Relaxed structures: Mg2Si

In Mg2Si, a fraction x of the Si atoms was replaced by Ge. Every composition used one cell of 12 atoms with 4 of these sites, and the atoms and the lattice relaxed.

Mg8Si3Ge (Pm-3m), relaxed in PBEsol (Quantum ESPRESSO):
{"group": "Pm-3m", "cell": {"a": 6.332}, "sites": [["Ge", "1a", 0, 0, 0], ["Mg", "8g", 0.2506, 0.2506, 0.2506], ["Si", "3c", 0, 0.5, 0.5]]}

Mg8Si3Ge (Pm-3m), relaxed in LDA (VASP):
{"group": "Pm-3m", "cell": {"a": 6.277}, "sites": [["Ge", "1a", 0, 0, 0], ["Mg", "8g", 0.2506, 0.2506, 0.2506], ["Si", "3c", 0, 0.5, 0.5]]}

Mg4SiGe (P4/mmm), relaxed in PBEsol (Quantum ESPRESSO):
{"group": "P4/mmm", "cell": {"a": 4.483, "c": 6.344}, "sites": [["Ge", "1a", 0, 0, 0], ["Mg", "4i", 0, 0.5, 0.2512], ["Si", "1d", 0.5, 0.5, 0.5]]}

Mg8SiGe3 (Pm-3m), relaxed in PBEsol (Quantum ESPRESSO):
{"group": "Pm-3m", "cell": {"a": 6.352}, "sites": [["Ge", "3d", 0, 0, 0.5], ["Mg", "8g", 0.2505, 0.2505, 0.2505], ["Si", "1b", 0.5, 0.5, 0.5]]}

Mg8SiGe3 (Pm-3m), relaxed in LDA (VASP):
{"group": "Pm-3m", "cell": {"a": 6.295}, "sites": [["Ge", "3d", 0, 0, 0.5], ["Mg", "8g", 0.2505, 0.2505, 0.2505], ["Si", "1b", 0.5, 0.5, 0.5]]}
